Relaxed structures: Rb3AsS4

In Rb3AsS4, every Rb atom was replaced by Na, K or Cs. Each began in the structure of Rb3AsS4, and the atoms and the lattice relaxed within its symmetry.

Rb3AsS4 (I-43m), relaxed in AM05 (ABINIT):
{"group": "I-43m", "cell": {"a": 8.069}, "sites": [["As", "2a", 0, 0, 0], ["Rb", "6b", 0, 0, 0.5], ["S", "8c", 0.1568, 0.1568, 0.8432]]}

Rb3AsS4 (I-43m), relaxed in r2SCAN+D3(BJ)-ATM (our DFT code):
{"group": "I-43m", "cell": {"a": 7.915}, "sites": [["As", "2a", 0, 0, 0], ["Rb", "6b", 0, 0, 0.5], ["S", "8c", 0.1597, 0.1597, 0.8403]]}

Rb3AsS4 (I-43m), relaxed in LDA (CP2K):
{"group": "I-43m", "cell": {"a": 7.719}, "sites": [["As", "2a", 0, 0, 0], ["Rb", "6b", 0, 0, 0.5], ["S", "8c", 0.1642, 0.1642, 0.8358]]}

Na3AsS4 (I-43m), relaxed in HSE06 (our DFT code):
{"group": "I-43m", "cell": {"a": 7.085}, "sites": [["As", "2a", 0, 0, 0], ["Na", "6b", 0, 0, 0.5], ["S", "8c", 0.1771, 0.1771, 0.8229]]}

Na3AsS4 (I-43m), relaxed in r2SCAN (our DFT code):
{"group": "I-43m", "cell": {"a": 7.048}, "sites": [["As", "2a", 0, 0, 0], ["Na", "6b", 0, 0, 0.5], ["S", "8c", 0.1787, 0.1787, 0.8213]]}

Na3AsS4 (I-43m), relaxed in r2SCAN+D3(BJ)-ATM (our DFT code):
{"group": "I-43m", "cell": {"a": 6.982}, "sites": [["As", "2a", 0, 0, 0], ["Na", "6b", 0, 0, 0.5], ["S", "8c", 0.1802, 0.1802, 0.8198]]}

Na3AsS4 (I-43m), relaxed in LDA (CP2K):
{"group": "I-43m", "cell": {"a": 6.869}, "sites": [["As", "2a", 0, 0, 0], ["Na", "6b", 0, 0, 0.5], ["S", "8c", 0.1838, 0.1838, 0.8162]]}

K3AsS4 (I-43m), relaxed in PBEsol (our DFT code):
{"group": "I-43m", "cell": {"a": 7.586}, "sites": [["As", "2a", 0, 0, 0], ["K", "6b", 0, 0, 0.5], ["S", "8c", 0.1671, 0.1671, 0.8329]]}

K3AsS4 (I-43m), relaxed in r2SCAN (our DFT code):
{"group": "I-43m", "cell": {"a": 7.662}, "sites": [["As", "2a", 0, 0, 0], ["K", "6b", 0, 0, 0.5], ["S", "8c", 0.165, 0.165, 0.835]]}

K3AsS4 (I-43m), relaxed in r2SCAN+D3(BJ)-ATM (our DFT code):
{"group": "I-43m", "cell": {"a": 7.588}, "sites": [["As", "2a", 0, 0, 0], ["K", "6b", 0, 0, 0.5], ["S", "8c", 0.1665, 0.1665, 0.8335]]}

K3AsS4 (I-43m), relaxed in LDA (CP2K):
{"group": "I-43m", "cell": {"a": 7.397}, "sites": [["As", "2a", 0, 0, 0], ["K", "6b", 0, 0, 0.5], ["S", "8c", 0.1713, 0.1713, 0.8287]]}

Cs3AsS4 (I-43m), unstable to distortion according to a learned potential, relaxed in PBEsol (our DFT code):
{"group": "I-43m", "cell": {"a": 8.254}, "sites": [["As", "2a", 0, 0, 0], ["Cs", "6b", 0, 0, 0.5], ["S", "8c", 0.1534, 0.1534, 0.8466]]}

Cs3AsS4 (I-43m), unstable to distortion according to a learned potential, relaxed in r2SCAN (our DFT code):
{"group": "I-43m", "cell": {"a": 8.388}, "sites": [["As", "2a", 0, 0, 0], ["Cs", "6b", 0, 0, 0.5], ["S", "8c", 0.1507, 0.1507, 0.8493]]}

Cs3AsS4 (I-43m), unstable to distortion according to a learned potential, relaxed in AM05 (ABINIT):
{"group": "I-43m", "cell": {"a": 8.483}, "sites": [["As", "2a", 0, 0, 0], ["Cs", "6b", 0, 0, 0.5], ["S", "8c", 0.1491, 0.1491, 0.8509]]}

Cs3AsS4 (I-43m), unstable to distortion according to a learned potential, relaxed in r2SCAN+D3(BJ)-ATM (our DFT code):
{"group": "I-43m", "cell": {"a": 8.316}, "sites": [["As", "2a", 0, 0, 0], ["Cs", "6b", 0, 0, 0.5], ["S", "8c", 0.1519, 0.1519, 0.8481]]}

Cs3AsS4 (I-43m), unstable to distortion according to a learned potential, relaxed in LDA (CP2K):
{"group": "I-43m", "cell": {"a": 8.068}, "sites": [["As", "2a", 0, 0, 0], ["Cs", "6b", 0, 0, 0.5], ["S", "8c", 0.1571, 0.1571, 0.8429]]}

K3AsS4 (I-43m), held on the lattice of Rb3AsS4, relaxed in HSE06 (our DFT code):
{"group": "I-43m", "cell": {"a": 8.052}, "sites": [["As", "2a", 0, 0, 0], ["K", "6b", 0, 0, 0.5], ["S", "8c", 0.1568, 0.1568, 0.8432]]}

K3AsS4 (I-43m), held on the lattice of Rb3AsS4, relaxed in PBEsol (our DFT code):
{"group": "I-43m", "cell": {"a": 7.895}, "sites": [["As", "2a", 0, 0, 0], ["K", "6b", 0, 0, 0.5], ["S", "8c", 0.1608, 0.1608, 0.8392]]}

K3AsS4 (I-43m), held on the lattice of Rb3AsS4, relaxed in r2SCAN (our DFT code):
{"group": "I-43m", "cell": {"a": 7.988}, "sites": [["As", "2a", 0, 0, 0], ["K", "6b", 0, 0, 0.5], ["S", "8c", 0.1586, 0.1586, 0.8414]]}

K3AsS4 (I-43m), held on the lattice of Rb3AsS4, relaxed in r2SCAN+D3(BJ)-ATM (our DFT code):
{"group": "I-43m", "cell": {"a": 7.915}, "sites": [["As", "2a", 0, 0, 0], ["K", "6b", 0, 0, 0.5], ["S", "8c", 0.16, 0.16, 0.84]]}

K3AsS4 (I-43m), held on the lattice of Rb3AsS4, relaxed in LDA (CP2K):
{"group": "I-43m", "cell": {"a": 7.719}, "sites": [["As", "2a", 0, 0, 0], ["K", "6b", 0, 0, 0.5], ["S", "8c", 0.1645, 0.1645, 0.8355]]}
